Relaxed structures: Al3N2P

The amount of Cd in Al3N2P was varied, by putting it in place of one Al atom (next to 1 N) in cells of 24 and 12 atoms. In each cell the atoms and the lattice relaxed.

Al3N2P (P3m1), relaxed in AM05 (SIESTA):
{"group": "P3m1", "cell": {"a": 3.305, "c": 8.437}, "sites": [["Al", "1a", 0, 0, 0.9615], ["Al", "1b", "1/3", "2/3", 0.3787], ["Al", "1c", "2/3", "1/3", 0.6695], ["N", "1b", "1/3", "2/3", 0.6042], ["N", "1c", "2/3", "1/3", 0.896], ["P", "1a", 0, 0, 0.2402]]}

Cd substituting for Al (next to 1 N) in Al3N2P (P3m1), 8.33% Cd, relaxed in PBE (VASP):
{"group": "P3m1", "cell": {"a": 6.587, "c": 8.669}, "sites": [["Al", "1b", "1/3", "2/3", 0.9662], ["Al", "1c", "2/3", "1/3", 0.667], ["Al", "3d", 0.0009, 0.5004, 0.3817], ["Al", "3d", 0.1668, 0.3335, 0.6747], ["Al", "3d", 0.3341, 0.1671, 0.9562], ["Cd", "1a", 0, 0, 0.3825], ["N", "1a", 0, 0, 0.6347], ["N", "1c", "2/3", "1/3", 0.8873], ["N", "3d", 0.0001, 0.5, 0.6017], ["N", "3d", 0.1692, 0.3383, 0.8971], ["P", "1b", "1/3", "2/3", 0.245], ["P", "3d", 0.3575, 0.1787, 0.2277]]}

Cd substituting for Al (next to 1 N) in Al3N2P (P3m1), 8.33% Cd, relaxed in AM05 (SIESTA):
{"group": "P3m1", "cell": {"a": 6.52, "c": 8.683}, "sites": [["Al", "1b", "1/3", "2/3", 0.9656], ["Al", "1c", "2/3", "1/3", 0.6675], ["Al", "3d", 0.0002, 0.5001, 0.3841], ["Al", "3d", 0.1673, 0.3345, 0.6746], ["Al", "3d", 0.3334, 0.1667, 0.9547], ["Cd", "1a", 0, 0, 0.385], ["N", "1a", 0, 0, 0.6342], ["N", "1c", "2/3", "1/3", 0.8877], ["N", "3d", 0.0003, 0.5002, 0.6031], ["N", "3d", 0.1691, 0.3382, 0.8966], ["P", "1b", "1/3", "2/3", 0.2432], ["P", "3d", 0.3572, 0.1786, 0.2258]]}

Cd substituting for Al (next to 1 N) in Al3N2P (P3m1), 16.7% Cd, relaxed in PBE (VASP) (doubtful):
12
Lattice="3.2634 0 0 -1.6317 2.8262 0 0 0 17.9258" pbc="T T T"
P 0 0 1.786
Cd 0 1.884 3.546
N 0 1.884 5.771
Al 1.632 0.942 6.27
N 1.632 0.942 8.219
Al 0 0 8.756
P 0 0 11.143
Al 0 1.884 12.349
N 0 1.884 14.249
Al 1.632 0.942 14.833
N 1.632 0.942 16.742
Al 0 0 17.336

Cd substituting for Al (next to 1 N) in Al3N2P (P3m1), 16.7% Cd, relaxed in AM05 (SIESTA):
12
Lattice="3.2397 0 0 -1.6198 2.8056 0 0 0 17.8352" pbc="T T T"
P 0 0 1.803
Cd 0 1.87 3.53
N 0 1.87 5.719
Al 1.62 0.935 6.209
N 1.62 0.935 8.153
Al 0 0 8.684
P 0 0 11.064
Al 0 1.87 12.302
N 0 1.87 14.196
Al 1.62 0.935 14.775
N 1.62 0.935 16.682
Al 0 0 17.27
